Relaxed structures: Al5P2As2Sb

In Al5P2As2Sb, every Al atom was replaced by Ga or In. Each began in the structure of Al5P2As2Sb, and the atoms and the lattice relaxed within its symmetry.

Al5P2As2Sb (Imm2), relaxed in LDA (Quantum ESPRESSO):
{"group": "Imm2", "cell": {"a": 3.996, "b": 3.998, "c": 28.154}, "sites": [["Al", "2b", 0, 0.5, 0.0033], ["Al", "2b", 0, 0.5, 0.1952], ["Al", "2b", 0, 0.5, 0.4109], ["Al", "2b", 0, 0.5, 0.5956], ["Al", "2b", 0, 0.5, 0.795], ["As", "2a", 0, 0, 0.2451], ["As", "2a", 0, 0, 0.6454], ["P", "2a", 0, 0, 0.0494], ["P", "2a", 0, 0, 0.4572], ["Sb", "2a", 0, 0, 0.8529]]}

Ga5P2As2Sb (Imm2), relaxed in LDA (Quantum ESPRESSO):
{"group": "Imm2", "cell": {"a": 3.972, "b": 3.972, "c": 27.996}, "sites": [["As", "2b", 0, 0.5, 0.2456], ["As", "2b", 0, 0.5, 0.6456], ["Ga", "2a", 0, 0, 0.003], ["Ga", "2a", 0, 0, 0.1955], ["Ga", "2a", 0, 0, 0.4104], ["Ga", "2a", 0, 0, 0.5956], ["Ga", "2a", 0, 0, 0.7955], ["P", "2b", 0, 0.5, 0.0493], ["P", "2b", 0, 0.5, 0.4566], ["Sb", "2b", 0, 0.5, 0.8529]]}

In5P2As2Sb (Imm2), relaxed in r2SCAN (VASP):
{"group": "Imm2", "cell": {"a": 4.335, "b": 4.335, "c": 30.444}, "sites": [["As", "2a", 0, 0, 0.2455], ["As", "2a", 0, 0, 0.6457], ["In", "2b", 0, 0.5, 0.0031], ["In", "2b", 0, 0.5, 0.1955], ["In", "2b", 0, 0.5, 0.4099], ["In", "2b", 0, 0.5, 0.596], ["In", "2b", 0, 0.5, 0.7956], ["P", "2a", 0, 0, 0.0495], ["P", "2a", 0, 0, 0.4566], ["Sb", "2a", 0, 0, 0.8527]]}

In5P2As2Sb (Imm2), relaxed in LDA (Quantum ESPRESSO):
{"group": "Imm2", "cell": {"a": 4.277, "b": 4.277, "c": 29.973}, "sites": [["As", "2b", 0, 0.5, 0.2543], ["As", "2b", 0, 0.5, 0.8543], ["In", "2a", 0, 0, 0.2043], ["In", "2a", 0, 0, 0.4042], ["In", "2a", 0, 0, 0.59], ["In", "2a", 0, 0, 0.8044], ["In", "2a", 0, 0, 0.997], ["P", "2b", 0, 0.5, 0.0435], ["P", "2b", 0, 0.5, 0.4507], ["Sb", "2b", 0, 0.5, 0.6472]]}

Ga5P2As2Sb (Imm2), held on the lattice of Al5P2As2Sb, relaxed in r2SCAN (VASP):
{"group": "Imm2", "cell": {"a": 4.028, "b": 4.029, "c": 28.425}, "sites": [["As", "2b", 0, 0.5, 0.2455], ["As", "2b", 0, 0.5, 0.6456], ["Ga", "2a", 0, 0, 0.0031], ["Ga", "2a", 0, 0, 0.1955], ["Ga", "2a", 0, 0, 0.4103], ["Ga", "2a", 0, 0, 0.5957], ["Ga", "2a", 0, 0, 0.7954], ["P", "2b", 0, 0.5, 0.0494], ["P", "2b", 0, 0.5, 0.4567], ["Sb", "2b", 0, 0.5, 0.8528]]}

Ga5P2As2Sb (Imm2), held on the lattice of Al5P2As2Sb, relaxed in LDA (Quantum ESPRESSO):
{"group": "Imm2", "cell": {"a": 3.997, "b": 3.998, "c": 28.153}, "sites": [["As", "2b", 0, 0.5, 0.2456], ["As", "2b", 0, 0.5, 0.6456], ["Ga", "2a", 0, 0, 0.003], ["Ga", "2a", 0, 0, 0.1955], ["Ga", "2a", 0, 0, 0.4103], ["Ga", "2a", 0, 0, 0.5956], ["Ga", "2a", 0, 0, 0.7956], ["P", "2b", 0, 0.5, 0.0493], ["P", "2b", 0, 0.5, 0.4566], ["Sb", "2b", 0, 0.5, 0.8529]]}
